Relaxed structures: MnFe7Pt3Ni3

The amount of Zn in MnFe7Pt3Ni3 was varied, by putting it in place of one Fe atom (site 6 of 7) in cells of 28 and 14 atoms. In each cell the atoms and the lattice relaxed.

MnFe7Pt3Ni3 (P4mm), spin-polarized, relaxed in optPBE-vdW (VASP):
{"group": "P4mm", "cell": {"a": 2.671, "c": 25.266}, "sites": [["Fe", "1a", 0, 0, 0.003], ["Fe", "1a", 0, 0, 0.1365], ["Fe", "1a", 0, 0, 0.2895], ["Fe", "1a", 0, 0, 0.4217], ["Fe", "1a", 0, 0, 0.5634], ["Fe", "1a", 0, 0, 0.7163], ["Fe", "1a", 0, 0, 0.8694], ["Mn", "1b", 0.5, 0.5, 0.492], ["Ni", "1b", 0.5, 0.5, 0.0695], ["Ni", "1b", 0.5, 0.5, 0.3572], ["Ni", "1b", 0.5, 0.5, 0.9365], ["Pt", "1b", 0.5, 0.5, 0.2129], ["Pt", "1b", 0.5, 0.5, 0.6392], ["Pt", "1b", 0.5, 0.5, 0.793]]}

MnFe7Pt3Ni3 (P4mm), spin-polarized, relaxed in r2SCAN (our DFT code):
{"group": "P4mm", "cell": {"a": 2.667, "c": 25.082}, "sites": [["Fe", "1a", 0, 0, 0.003], ["Fe", "1a", 0, 0, 0.1354], ["Fe", "1a", 0, 0, 0.2875], ["Fe", "1a", 0, 0, 0.4188], ["Fe", "1a", 0, 0, 0.5665], ["Fe", "1a", 0, 0, 0.7183], ["Fe", "1a", 0, 0, 0.8706], ["Mn", "1b", 0.5, 0.5, 0.4917], ["Ni", "1b", 0.5, 0.5, 0.0684], ["Ni", "1b", 0.5, 0.5, 0.354], ["Ni", "1b", 0.5, 0.5, 0.9376], ["Pt", "1b", 0.5, 0.5, 0.2112], ["Pt", "1b", 0.5, 0.5, 0.6423], ["Pt", "1b", 0.5, 0.5, 0.7947]]}

MnFe7Pt3Ni3 (P4mm), spin-polarized, relaxed in HSE06 (our DFT code):
{"group": "P4mm", "cell": {"a": 2.717, "c": 25.087}, "sites": [["Fe", "1a", 0, 0, 0.0026], ["Fe", "1a", 0, 0, 0.1334], ["Fe", "1a", 0, 0, 0.2848], ["Fe", "1a", 0, 0, 0.4157], ["Fe", "1a", 0, 0, 0.5709], ["Fe", "1a", 0, 0, 0.7206], ["Fe", "1a", 0, 0, 0.8717], ["Mn", "1b", 0.5, 0.5, 0.4922], ["Ni", "1b", 0.5, 0.5, 0.064], ["Ni", "1b", 0.5, 0.5, 0.3529], ["Ni", "1b", 0.5, 0.5, 0.9411], ["Pt", "1b", 0.5, 0.5, 0.2092], ["Pt", "1b", 0.5, 0.5, 0.6445], ["Pt", "1b", 0.5, 0.5, 0.7966]]}

Zn substituting for Fe (site 6 of 7) in MnFe7Pt3Ni3 (P4mm), 7.14% Zn, spin-polarized, relaxed in PBEsol (our DFT code):
28
Lattice="-2.6351 2.6351 0 -2.6351 -2.6351 0 2.6351 0 24.6844" pbc="T T T"
Fe -2.635 0 0.074
Fe 0 0 0.078
Ni -1.318 -1.318 1.719
Ni -1.318 1.318 1.719
Fe -2.635 0 3.371
Fe 0 0 3.372
Pt -1.318 -1.318 5.263
Pt -1.318 1.318 5.263
Fe -2.635 0 7.154
Fe 0 0 7.154
Ni -1.318 -1.318 8.831
Ni -1.318 1.318 8.831
Fe -2.635 0 10.411
Fe 0 0 10.409
Mn -1.318 -1.318 12.136
Mn -1.318 1.318 12.136
Fe -2.635 0 13.872
Fe 0 0 13.905
Pt -1.318 -1.318 15.75
Pt -1.318 1.318 15.75
Fe -2.635 0 17.671
Zn 0 0 17.671
Pt -1.318 -1.318 19.591
Pt -1.318 1.318 19.591
Fe 0 0 21.446
Fe -2.635 0 21.495
Ni -1.318 -1.318 23.117
Ni -1.318 1.318 23.117

Zn substituting for Fe (site 6 of 7) in MnFe7Pt3Ni3 (P4mm), 7.14% Zn, spin-polarized, relaxed in r2SCAN (our DFT code):
28
Lattice="-2.681 2.681 0 -2.681 -2.681 0 2.681 0 24.8636" pbc="T T T"
Fe -2.681 0 0.068
Fe 0 0 0.071
Ni -1.341 -1.341 1.685
Ni -1.341 1.341 1.685
Fe -2.681 0 3.362
Fe 0 0 3.364
Pt -1.341 -1.341 5.256
Pt -1.341 1.341 5.256
Fe -2.681 0 7.155
Fe 0 0 7.156
Ni -1.341 -1.341 8.82
Ni -1.341 1.341 8.82
Fe -2.681 0 10.421
Fe 0 0 10.419
Mn -1.341 -1.341 12.227
Mn -1.341 1.341 12.227
Fe -2.681 0 14.068
Fe 0 0 14.101
Pt -1.341 -1.341 15.977
Pt -1.341 1.341 15.977
Fe -2.681 0 17.854
Zn 0 0 17.861
Pt -1.341 -1.341 19.744
Pt -1.341 1.341 19.744
Fe 0 0 21.614
Fe -2.681 0 21.659
Ni -1.341 -1.341 23.317
Ni -1.341 1.341 23.317

Zn substituting for Fe (site 6 of 7) in MnFe7Pt3Ni3 (P4mm), 14.3% Zn, spin-polarized, relaxed in PBEsol (our DFT code):
14
Lattice="2.6516 0 0 0 2.6516 0 0 0 24.4494" pbc="T T T"
Fe 0 0 0.073
Ni 1.326 1.326 1.699
Fe 0 0 3.34
Pt 1.326 1.326 5.217
Fe 0 0 7.095
Ni 1.326 1.326 8.765
Fe 0 0 10.324
Mn 1.326 1.326 12.022
Fe 0 0 13.748
Pt 1.326 1.326 15.573
Zn 0 0 17.492
Pt 1.326 1.326 19.413
Fe 0 0 21.262
Ni 1.326 1.326 22.898

Zn substituting for Fe (site 6 of 7) in MnFe7Pt3Ni3 (P4mm), 14.3% Zn, spin-polarized, relaxed in optPBE-vdW (VASP):
14
Lattice="2.7002 0 0 0 2.7002 0 0 0 24.9353" pbc="T T T"
Fe 0 0 0.079
Ni 1.35 1.35 1.735
Fe 0 0 3.406
Pt 1.35 1.35 5.313
Fe 0 0 7.225
Ni 1.35 1.35 8.922
Fe 0 0 10.517
Mn 1.35 1.35 12.259
Fe 0 0 14.028
Pt 1.35 1.35 15.891
Zn 0 0 17.846
Pt 1.35 1.35 19.807
Fe 0 0 21.69
Ni 1.35 1.35 23.361

Zn substituting for Fe (site 6 of 7) in MnFe7Pt3Ni3 (P4mm), 14.3% Zn, spin-polarized, relaxed in r2SCAN (our DFT code):
14
Lattice="2.6982 0 0 0 2.6982 0 0 0 24.6256" pbc="T T T"
Fe 0 0 0.063
Ni 1.349 1.349 1.662
Fe 0 0 3.33
Pt 1.349 1.349 5.206
Fe 0 0 7.093
Ni 1.349 1.349 8.746
Fe 0 0 10.326
Mn 1.349 1.349 12.115
Fe 0 0 13.956
Pt 1.349 1.349 15.802
Zn 0 0 17.685
Pt 1.349 1.349 19.573
Fe 0 0 21.419
Ni 1.349 1.349 23.089

Zn substituting for Fe (site 6 of 7) in MnFe7Pt3Ni3 (P4mm), 14.3% Zn, spin-polarized, relaxed in HSE06 (our DFT code):
14
Lattice="2.7442 0 0 0 2.7442 0 0 0 24.7183" pbc="T T T"
Fe 0 0 0.059
Ni 1.372 1.372 1.545
Fe 0 0 3.3
Pt 1.372 1.372 5.179
Fe 0 0 7.04
Ni 1.372 1.372 8.714
Fe 0 0 10.278
Mn 1.372 1.372 12.168
Fe 0 0 14.132
Pt 1.372 1.372 15.954
Zn 0 0 17.814
Pt 1.372 1.372 19.671
Fe 0 0 21.528
Ni 1.372 1.372 23.287
